Relaxed structures: CrAlO2Cl2

Sheets with different numbers of (001) layers were taken from layered CrAlO2Cl2, stacked as in the bulk. Indices refer to the conventional cell of the ordered crystal (Pmm2). Each sheet stands free in vacuum, and its atoms and in-plane lattice relaxed.

A sheet of CrAlO2Cl2 (Pmm2), 1 layer, spin-polarized, relaxed in rev-vdW-DF2 (VASP):
6
Lattice="3.7697 0 0 0 3.156 0 0 0 18.0465" pbc="T T F"
Cl 1.885 0 6.493
Cr 1.885 1.578 8.19
O 0 1.578 8.688
O 1.885 0 9.471
Al 0 0 9.863
Cl 0 1.578 11.55

A sheet of CrAlO2Cl2 (Pmm2), 2 layers, spin-polarized, relaxed in rev-vdW-DF2 (VASP):
12
Lattice="3.7695 0 0 0 3.1572 0 0 0 25.7924" pbc="T T F"
Cl 1.885 0 6.467
Cr 1.885 1.579 8.164
O 0 1.579 8.662
O 1.885 0 9.446
Al 0 0 9.836
Cl 0 1.579 11.523
Cl 1.885 0 14.267
Cr 1.885 1.579 15.962
O 0 1.579 16.46
O 1.885 0 17.244
Al 0 0 17.635
Cl 0 1.579 19.322
